Relaxed structures: ErZn5

In ErZn5, every Er atom was replaced by Ca, Y, La or Pr. Each began in the structure of ErZn5, and the atoms and the lattice relaxed within its symmetry.

LaZn5 (P6/mmm), relaxed in PBE (VASP):
{"group": "P6/mmm", "cell": {"a": 5.462, "c": 4.292}, "sites": [["La", "1a", 0, 0, 0], ["Zn", "2c", "1/3", "2/3", 0], ["Zn", "3g", 0, 0.5, 0.5]]}

PrZn5 (P6/mmm), spin-polarized, relaxed in PBE (VASP):
{"group": "P6/mmm", "cell": {"a": 5.415, "c": 4.267}, "sites": [["Pr", "1a", 0, 0, 0], ["Zn", "2c", "1/3", "2/3", 0], ["Zn", "3g", 0, 0.5, 0.5]]}

LaZn5 (P6/mmm), held on the lattice of ErZn5, relaxed in PBE (VASP):
{"group": "P6/mmm", "cell": {"a": 5.344, "c": 4.235}, "sites": [["La", "1a", 0, 0, 0], ["Zn", "2c", "1/3", "2/3", 0], ["Zn", "3g", 0, 0.5, 0.5]]}
